Relaxed structures: TaNbC2

Films of TaNbC2 with (110) faces were cut to different thicknesses. Each has the bulk's composition, and bare surfaces. Indices refer to the conventional cell of the ordered crystal (P4/mmm). On the cubic axes of the simpler crystal in which Nb and Ta aren't told apart, (110) is of the type {100}. The in-plane lattice was held at the bulk's, and all atoms relaxed.

The (110) surface of TaNbC2 (P4/mmm), 4.4 Å film, relaxed in LDA (VASP):
8
Lattice="4.4156 0 0 0 4.4326 0 0 0 15.2163" pbc="T T F"
C 0 0 6.512
C 2.208 2.216 6.486
Nb 2.208 0 6.594
Ta 0 2.216 6.601
Ta 0 0 8.615
Nb 2.208 2.216 8.622
C 2.208 0 8.73
C 0 2.216 8.704

The (110) surface of TaNbC2 (P4/mmm), 6.6 Å film, relaxed in LDA (VASP):
12
Lattice="4.4156 0 0 0 4.4326 0 0 0 17.4325" pbc="T T F"
C 0 0 6.44
C 2.208 2.216 6.424
Nb 2.208 0 6.646
Ta 0 2.216 6.653
Ta 0 0 8.716
C 2.208 0 8.716
C 0 2.216 8.716
Nb 2.208 2.216 8.716
Nb 2.208 0 10.787
Ta 0 2.216 10.78
C 0 0 10.992
C 2.208 2.216 11.009

The (110) surface of TaNbC2 (P4/mmm), 8.9 Å film, relaxed in LDA (VASP):
16
Lattice="4.4156 0 0 0 4.4326 0 0 0 19.6488" pbc="T T F"
C 0 0 6.476
C 2.208 2.216 6.465
Nb 2.208 0 6.635
Ta 0 2.216 6.643
C 2.208 0 8.669
C 0 2.216 8.678
Ta 0 0 8.781
Nb 2.208 2.216 8.779
Nb 2.208 0 10.87
Ta 0 2.216 10.868
C 0 0 10.971
C 2.208 2.216 10.98
Ta 0 0 13.006
Nb 2.208 2.216 13.013
C 2.208 0 13.184
C 0 2.216 13.173
